Relaxed structures: Cu

In pure Cu, every Cu atom was replaced by Mg, Ag or Au. Each began in the structure of Cu, and the atoms and the lattice relaxed within its symmetry.

Mg (P63/mmc), relaxed in BLYP (SIESTA):
{"group": "P6_3/mmc", "cell": {"a": 3.206, "c": 5.205}, "sites": [["Mg", "2c", "1/3", "2/3", 0.25]]}

Ag (P63/mmc), relaxed in BLYP (SIESTA):
{"group": "P6_3/mmc", "cell": {"a": 3.009, "c": 4.907}, "sites": [["Ag", "2c", "1/3", "2/3", 0.25]]}
